Relaxed structures: TiSi2

A uniaxial stress strained TiSi2 along [001]. Positive strain is tensile. The atoms and the rest of the lattice relaxed, so that the only stress is the imposed one.

TiSi2 (Cmcm), relaxed in rMS-RPBEl (VASP):
{"group": "Cmcm", "cell": {"a": 3.545, "b": 13.501, "c": 3.577}, "sites": [["Si", "4c", 0, 0.2499, 0.25], ["Si", "4c", 0, 0.4403, 0.75], ["Ti", "4c", 0, 0.1027, 0.75]]}

TiSi2 (Cmcm), relaxed in r2SCAN+D3(BJ)-ATM (our DFT code):
{"group": "Cmcm", "cell": {"a": 3.515, "b": 13.416, "c": 3.552}, "sites": [["Si", "4c", 0, 0.2497, 0.25], ["Si", "4c", 0, 0.4412, 0.75], ["Ti", "4c", 0, 0.1028, 0.75]]}

TiSi2 (Cmcm), +1.5% uniaxial strain along [001], relaxed in r2SCAN (our DFT code):
{"group": "Cmcm", "cell": {"a": 3.511, "b": 13.48, "c": 3.618}, "sites": [["Si", "4c", 0, 0.2493, 0.25], ["Si", "4c", 0, 0.442, 0.75], ["Ti", "4c", 0, 0.1031, 0.75]]}

TiSi2 (Cmcm), +1.5% uniaxial strain along [001], relaxed in PBEsol (our DFT code):
{"group": "Cmcm", "cell": {"a": 3.498, "b": 13.316, "c": 3.609}, "sites": [["Si", "4c", 0, 0.2491, 0.25], ["Si", "4c", 0, 0.4403, 0.75], ["Ti", "4c", 0, 0.1024, 0.75]]}

TiSi2 (Cmcm), +1.5% uniaxial strain along [001], relaxed in LDA (VASP):
{"group": "Cmcm", "cell": {"a": 3.474, "b": 13.256, "c": 3.591}, "sites": [["Si", "4c", 0, 0.2491, 0.25], ["Si", "4c", 0, 0.4405, 0.75], ["Ti", "4c", 0, 0.1025, 0.75]]}

TiSi2 (Cmcm), +1.5% uniaxial strain along [001], relaxed in rMS-RPBEl (VASP):
{"group": "Cmcm", "cell": {"a": 3.527, "b": 13.47, "c": 3.631}, "sites": [["Si", "4c", 0, 0.2494, 0.25], ["Si", "4c", 0, 0.4406, 0.75], ["Ti", "4c", 0, 0.1026, 0.75]]}

TiSi2 (Cmcm), +1.5% uniaxial strain along [001], relaxed in r2SCAN+D3(BJ)-ATM (our DFT code):
{"group": "Cmcm", "cell": {"a": 3.498, "b": 13.384, "c": 3.606}, "sites": [["Si", "4c", 0, 0.2492, 0.25], ["Si", "4c", 0, 0.4416, 0.75], ["Ti", "4c", 0, 0.1028, 0.75]]}

TiSi2 (Cmcm), +1.5% uniaxial strain along [001], relaxed in HSE06 (our DFT code):
{"group": "Cmcm", "cell": {"a": 3.502, "b": 13.399, "c": 3.608}, "sites": [["Si", "4c", 0, 0.2493, 0.25], ["Si", "4c", 0, 0.4409, 0.75], ["Ti", "4c", 0, 0.1029, 0.75]]}

TiSi2 (Cmcm), +3% uniaxial strain along [001], relaxed in r2SCAN (our DFT code):
{"group": "Cmcm", "cell": {"a": 3.496, "b": 13.445, "c": 3.672}, "sites": [["Si", "4c", 0, 0.2489, 0.25], ["Si", "4c", 0, 0.4424, 0.75], ["Ti", "4c", 0, 0.103, 0.75]]}

TiSi2 (Cmcm), +3% uniaxial strain along [001], relaxed in PBEsol (our DFT code):
{"group": "Cmcm", "cell": {"a": 3.481, "b": 13.282, "c": 3.662}, "sites": [["Si", "4c", 0, 0.2486, 0.25], ["Si", "4c", 0, 0.4406, 0.75], ["Ti", "4c", 0, 0.1024, 0.75]]}

TiSi2 (Cmcm), +3% uniaxial strain along [001], relaxed in LDA (VASP):
{"group": "Cmcm", "cell": {"a": 3.458, "b": 13.222, "c": 3.644}, "sites": [["Si", "4c", 0, 0.2486, 0.25], ["Si", "4c", 0, 0.4408, 0.75], ["Ti", "4c", 0, 0.1025, 0.75]]}

TiSi2 (Cmcm), +3% uniaxial strain along [001], relaxed in rMS-RPBEl (VASP):
{"group": "Cmcm", "cell": {"a": 3.511, "b": 13.437, "c": 3.684}, "sites": [["Si", "4c", 0, 0.249, 0.25], ["Si", "4c", 0, 0.4409, 0.75], ["Ti", "4c", 0, 0.1026, 0.75]]}

TiSi2 (Cmcm), +3% uniaxial strain along [001], relaxed in r2SCAN+D3(BJ)-ATM (our DFT code):
{"group": "Cmcm", "cell": {"a": 3.482, "b": 13.351, "c": 3.659}, "sites": [["Si", "4c", 0, 0.2488, 0.25], ["Si", "4c", 0, 0.442, 0.75], ["Ti", "4c", 0, 0.1027, 0.75]]}

TiSi2 (Cmcm), +3% uniaxial strain along [001], relaxed in HSE06 (our DFT code):
{"group": "Cmcm", "cell": {"a": 3.489, "b": 13.361, "c": 3.662}, "sites": [["Si", "4c", 0, 0.2489, 0.25], ["Si", "4c", 0, 0.4412, 0.75], ["Ti", "4c", 0, 0.1028, 0.75]]}

TiSi2 (Cmcm), +4.5% uniaxial strain along [001], relaxed in r2SCAN (our DFT code):
{"group": "Cmcm", "cell": {"a": 3.481, "b": 13.41, "c": 3.725}, "sites": [["Si", "4c", 0, 0.2485, 0.25], ["Si", "4c", 0, 0.4427, 0.75], ["Ti", "4c", 0, 0.103, 0.75]]}

TiSi2 (Cmcm), +4.5% uniaxial strain along [001], relaxed in PBEsol (our DFT code):
{"group": "Cmcm", "cell": {"a": 3.465, "b": 13.248, "c": 3.716}, "sites": [["Si", "4c", 0, 0.2481, 0.25], ["Si", "4c", 0, 0.4408, 0.75], ["Ti", "4c", 0, 0.1024, 0.75]]}

TiSi2 (Cmcm), +4.5% uniaxial strain along [001], relaxed in LDA (VASP):
{"group": "Cmcm", "cell": {"a": 3.442, "b": 13.189, "c": 3.697}, "sites": [["Si", "4c", 0, 0.2482, 0.25], ["Si", "4c", 0, 0.4411, 0.75], ["Ti", "4c", 0, 0.1024, 0.75]]}

TiSi2 (Cmcm), +4.5% uniaxial strain along [001], relaxed in rMS-RPBEl (VASP):
{"group": "Cmcm", "cell": {"a": 3.496, "b": 13.402, "c": 3.738}, "sites": [["Si", "4c", 0, 0.2485, 0.25], ["Si", "4c", 0, 0.4411, 0.75], ["Ti", "4c", 0, 0.1025, 0.75]]}

TiSi2 (Cmcm), +4.5% uniaxial strain along [001], relaxed in r2SCAN+D3(BJ)-ATM (our DFT code):
{"group": "Cmcm", "cell": {"a": 3.467, "b": 13.319, "c": 3.712}, "sites": [["Si", "4c", 0, 0.2484, 0.25], ["Si", "4c", 0, 0.4423, 0.75], ["Ti", "4c", 0, 0.1027, 0.75]]}

TiSi2 (Cmcm), +4.5% uniaxial strain along [001], relaxed in HSE06 (our DFT code):
{"group": "Cmcm", "cell": {"a": 3.476, "b": 13.326, "c": 3.715}, "sites": [["Si", "4c", 0, 0.2486, 0.25], ["Si", "4c", 0, 0.4415, 0.75], ["Ti", "4c", 0, 0.1028, 0.75]]}

TiSi2 (Cmcm), +4.5% uniaxial strain along [001], other dimensions held, relaxed in r2SCAN (our DFT code):
{"group": "Cmcm", "cell": {"a": 3.528, "b": 13.514, "c": 3.725}, "sites": [["Si", "4c", 0, 0.2489, 0.25], ["Si", "4c", 0, 0.4429, 0.75], ["Ti", "4c", 0, 0.1032, 0.75]]}

TiSi2 (Cmcm), +4.5% uniaxial strain along [001], other dimensions held, relaxed in PBEsol (our DFT code):
{"group": "Cmcm", "cell": {"a": 3.516, "b": 13.349, "c": 3.716}, "sites": [["Si", "4c", 0, 0.2487, 0.25], ["Si", "4c", 0, 0.441, 0.75], ["Ti", "4c", 0, 0.1025, 0.75]]}

TiSi2 (Cmcm), +4.5% uniaxial strain along [001], other dimensions held, relaxed in LDA (VASP):
{"group": "Cmcm", "cell": {"a": 3.492, "b": 13.289, "c": 3.697}, "sites": [["Si", "4c", 0, 0.2487, 0.25], ["Si", "4c", 0, 0.4412, 0.75], ["Ti", "4c", 0, 0.1026, 0.75]]}

TiSi2 (Cmcm), +4.5% uniaxial strain along [001], other dimensions held, relaxed in rMS-RPBEl (VASP):
{"group": "Cmcm", "cell": {"a": 3.544, "b": 13.499, "c": 3.738}, "sites": [["Si", "4c", 0, 0.249, 0.25], ["Si", "4c", 0, 0.4412, 0.75], ["Ti", "4c", 0, 0.1026, 0.75]]}

TiSi2 (Cmcm), +4.5% uniaxial strain along [001], other dimensions held, relaxed in r2SCAN+D3(BJ)-ATM (our DFT code):
{"group": "Cmcm", "cell": {"a": 3.515, "b": 13.416, "c": 3.712}, "sites": [["Si", "4c", 0, 0.2488, 0.25], ["Si", "4c", 0, 0.4425, 0.75], ["Ti", "4c", 0, 0.1029, 0.75]]}

TiSi2 (Cmcm), +4.5% uniaxial strain along [001], other dimensions held, relaxed in HSE06 (our DFT code):
{"group": "Cmcm", "cell": {"a": 3.518, "b": 13.44, "c": 3.715}, "sites": [["Si", "4c", 0, 0.249, 0.25], ["Si", "4c", 0, 0.4417, 0.75], ["Ti", "4c", 0, 0.1031, 0.75]]}
